Crystal record: Ni2Co3AgAl6 (P-3m1)

This crystal was modelled from Ru2Co3AgAl6 (P-3m1; itself made from RuCoAl2 by substitution) by replacing Ru by Ni.

The geometry is from PBE (Quantum ESPRESSO, 50 Ry cutoff) under symmetry constraints. Values from the machine-learned potential PET-OMat-S follow a separate relaxation.

Computing times, on virtual CPUs of a shared server
Method | k-points | One run
PBE (Quantum ESPRESSO) | 8×8×3 | 2.5 min on 8 CPUs
SCAN (VASP) | 8×8×3 | not given
PET-OMat-S | n/a | under 1 s on 1 CPU
One run is the wall time to compute the 12-atom cell from scratch, at fixed geometry with those k-points, plus any analysis of its bands, orbitals and charges, which differs between methods.

The density of states is a broadened average over interpolated bands, and can be 20% or more from the value at the Fermi level itself. The properties listed below are for a state with no moment on Co or Ni.

{"space_group": "P-3m1 (No. 164)", "abc_angstrom": [4.125, 4.125, 10.259], "angles": [90, 90, 120], "sites": [["Al", "2d", 0.6667, 0.3333, 0.3995], ["Al", "2c", 0, 0, 0.2384], ["Al", "2d", 0.3333, 0.6667, 0.0817], ["Co", "2d", 0.3333, 0.6667, 0.3239], ["Co", "1a", 0, 0, 0], ["Ni", "2d", 0.6667, 0.3333, 0.1604], ["Ag", "1b", 0, 0, 0.5]]}

At 0 K, PET-OMat-S finds no imaginary vibration in a supercell of 48 atoms.

Property | Method and value
Formation energy (eV/atom) | PBE gives −0.421, PET-OMat-S gives −0.453
Volume per atom (Å³) | PBE gives 12.60, PET-OMat-S gives 12.59
Bulk modulus (GPa) | PET-OMat-S gives 146
Density of states within 0.4 eV of E_F (states/eV per atom) | PBE gives 0.62

It has no band gap in PBE.